Relaxed structures: PuAl2

In PuAl2, every Al atom was replaced by Si, In or Sn. Each began in the structure of PuAl2, and the atoms and the lattice relaxed within its symmetry.

PuAl2 (Cmmm), spin-polarized, relaxed in r2SCAN (VASP):
{"group": "Cmmm", "cell": {"a": 4.671, "b": 8.093, "c": 3.069}, "sites": [["Al", "4j", 0, 0.3331, 0.5], ["Pu", "2a", 0, 0, 0]]}

PuIn2 (Cmmm), spin-polarized, not the ground state, relaxed in r2SCAN (VASP) (doubtful: it relaxed to a cell whose proportions differ from the given one's by over 8%):
{"group": "Cmmm", "cell": {"a": 5.028, "b": 8.697, "c": 3.56}, "sites": [["In", "4j", 0, 0.3327, 0.5], ["Pu", "2a", 0, 0, 0]]}

PuSn2 (Cmmm), spin-polarized, relaxed in HSE06 (our DFT code) (doubtful: it relaxed to a cell whose proportions differ from the given one's by over 8%):
{"group": "Cmmm", "cell": {"a": 5.713, "b": 8.369, "c": 3.412}, "sites": [["Pu", "2a", 0, 0, 0], ["Sn", "4j", 0, 0.332, 0.5]]}
